NaCu3Hg2Ge2S8 (C2)

NaCu3Hg2Ge2S8 was modelled from Ag2HgGeS4 (I-42m) by replacing Ag by Na, then replacing 75% of the Na by Cu in an ordered pattern.

Method
The geometry is from HSE06 (VASP, 500 eV cutoff) under symmetry constraints. Values from r2SCAN (VASP) and the machine-learned potential PET-MAD-S 1.6 follow a separate relaxation.

Computing times, on virtual CPUs of a shared AMD EPYC server
Method | k-points | One run
HSE06 (VASP) | 2×2×2 | not given
r2SCAN (VASP) | 4×4×3 | not given
TASK (GPAW) | 4×4×3 | 3.4 min on 6 CPUs
B3LYP (VASP) | 2×2×2 | not given
PET-MAD-S 1.6 | n/a | under 1 s on 1 CPU
One run is the wall time to compute the 16-atom cell from scratch, at fixed geometry with those k-points, plus any analysis of its bands, orbitals and charges, which differs between methods. Semilocal runs correct the energies, forces and stresses of HSE06 (VASP) for a coarse k-mesh, and a single run's time leaves them out.

Spin-orbit coupling is left out of the properties listed below, though the crystal holds Hg. The formation energy's elemental references include the S8 molecule. The HSE06 k-mesh is coarse, which can put its gap about 0.1 eV off.

Structure
data_NaCu3Hg2Ge2S8
_symmetry_space_group_name_H-M 'C2'
_symmetry_Int_Tables_number 5
_cell_length_a 7.862
_cell_length_b 10.929
_cell_length_c 7.891
_cell_angle_alpha 90
_cell_angle_beta 90.05
_cell_angle_gamma 90
loop_
_atom_site_label
_atom_site_fract_x
_atom_site_fract_y
_atom_site_fract_z
S1 0.2493 0.6173 0.0224
S2 0.2271 0.1323 0.5316
S3 0.0239 0.3726 0.7765
S4 0.0285 0.8787 0.2483
Ge1 0.2543 0.75 0.2399
Cu1 0 0.5082 0
Cu2 0 0.993 0.5
Na1 0 0.4994 0.5
Cu3 0 0.9985 0
Hg1 0.2526 0.2496 0.2504

Stability
At 0 K, PET-MAD-S 1.6 finds no imaginary vibration in a supercell of 64 atoms. Its HSE06 energy of mixing from Na2HgGeS4 and Cu2HgGeS4 in the I-42m structure is +20 meV/atom.

Properties
Property | Method and value
Band gap (eV) | HSE06 gives 1.33, r2SCAN gives 0.39
Formation energy (eV/atom) | HSE06 gives −0.456, r2SCAN gives −0.460, PET-MAD-S 1.6 gives −0.480
Volume per atom (Å³) | HSE06 gives 21.19, r2SCAN gives 20.98, PET-MAD-S 1.6 gives 21.00
Bulk modulus (GPa) | PET-MAD-S 1.6 gives 62

In HSE06 the gap is direct in this ordered cell; the valence edge is mainly Cu d and S p.